Tetragonal MoCoSi4 from first principles

This crystal was built from RuCoSi4 (P4/mmm; itself made from CoSi2 by substitution) by replacing Ru by Mo.

Method
The geometry is from PBE (420 eV cutoff) under symmetry constraints. Values from the machine-learned potential SevenNet-l3i5 follow a separate relaxation.

Computing times, on virtual CPUs of a shared Intel Xeon (Granite Rapids) server
Method | k-points | One run
PBE | 10×10×7 | 43 s on 1 CPU
r2SCAN | 10×10×7 | 34 s on 1 CPU
SevenNet-l3i5 | n/a | under 1 s on 1 CPU
One run is the wall time to compute the 6-atom cell from scratch, at fixed geometry with those k-points, plus any analysis of its bands, orbitals and charges, which differs between methods.

The density of states is a broadened average over interpolated bands, and can be 20% or more from the value at the Fermi level itself. The properties listed below are for a state with no moment on Co.

Structure
data_MoCoSi4
_symmetry_space_group_name_H-M 'P4/mmm'
_symmetry_Int_Tables_number 123
_cell_length_a 3.546
_cell_length_b 3.546
_cell_length_c 6.795
_cell_angle_alpha 90
_cell_angle_beta 90
_cell_angle_gamma 90
loop_
_atom_site_label
_atom_site_fract_x
_atom_site_fract_y
_atom_site_fract_z
Si1 0 0.5 0.2186
Co1 0 0 0
Mo1 0.5 0.5 0.5

Properties
Property | Method and value
Formation energy (eV/atom) | PBE gives −0.276, SevenNet-l3i5 gives −0.366
Volume per atom (Å³) | PBE gives 14.24, SevenNet-l3i5 gives 14.36
Density of states at E_F (states/eV per atom) | PBE gives 0.36
Highest phonon at Γ (cm⁻¹) | PBE gives 420, SevenNet-l3i5 gives 414

It has no band gap in PBE.

Stability
At 0 K, PBE finds no imaginary vibration at the zone centre, though SevenNet-l3i5 finds almost no stiffness against one strain.